Crystal record: Ni2GaGe (P63/mmc)

Ni2GaGe was built from Ni2GaAl (P63/mmc) by replacing Al by Ge.

Our DFT code relaxed the cell in r2SCAN, with our DFT code's soft PAW datasets, plane waves to 500 eV, Gaussian smearing of 0.1 eV. A copy was also relaxed with PBEsol (our DFT code).

Computing times, on virtual CPUs of a shared AMD EPYC server
Method | k-points | One run
r2SCAN (our DFT code) | 11×11×5 | 36 s on 1 CPU
PBEsol (our DFT code) | 11×11×5 | 26 s on 1 CPU
SCAN (GPAW) | 11×11×5 | not given
HSE06 (our DFT code) | 9×9×4 | 62 s on 6 CPUs
HISS (our DFT code) | 9×9×4 | 38 s on 6 CPUs
PBEsol+DMFT (w2dynamics) | 14×14×8 | not given
One run is the wall time to compute the 8-atom cell from scratch, at fixed geometry with those k-points, plus any analysis of its bands, orbitals and charges, which differs between methods. DMFT's k-points and times are for primitive cells, which can have fewer atoms, and one run covers its bands and all the iterations of its loop.

The properties listed below are for a state with no moment on Ni. The resistivity is only the part that phonons cause in a perfect, ordered crystal, by the Boltzmann equation with harmonic phonons and no thermal expansion. In tests, half of 74 compounds measured 1.1 to 2 times r2SCAN's value, or 1.2 to 2.1 times PBEsol's, in part from their defects. A quarter measured more, carbides often several times as much, and a few about a third less than was computed. The mean over directions is the inverse of the mean conductivity, and is near a polycrystal's value.

The crystal is hexagonal (P63/mmc). Its primitive cell in POSCAR format:
Ni2GaGe
1.0
4.0041 0 0
-2.0021 3.4677 0
0 0 7.3969
Ge Ni Ga
2 4 2
Direct
0.3333 0.6667 0.25
0.6667 0.3333 0.75
0.3333 0.6667 0.5839
0.6667 0.3333 0.4161
0.6667 0.3333 0.0839
0.3333 0.6667 0.9161
0 0 0
0 0 0.5

Property | Method and value
Formation energy (eV/atom) | r2SCAN gives −0.226, PBEsol gives −0.317
Volume per atom (Å³) | r2SCAN gives 12.84, PBEsol gives 12.76
Resistivity from phonons at 300 K (mean over directions), in μΩ cm | r2SCAN gives 14.3, PBEsol gives 13.6
Bulk modulus (GPa) | PBEsol gives 155

It has no band gap in r2SCAN. It has none in HSE06 or HISS either. VdW-DF2 in the program VASP has no result, as it relaxes the crystal to another structure. Dynamical mean-field theory (PBEsol+DMFT in w2dynamics; U = 8.5 eV and J = 0.93 eV on Ni d) describes the paramagnet at 600 K. Such results depend on U and J. The paramagnet is a Fermi liquid. It has a mass enhancement of 1.2 and no large unscreened d moment.

At 0 K, r2SCAN finds no imaginary vibration in a supercell of 256 atoms.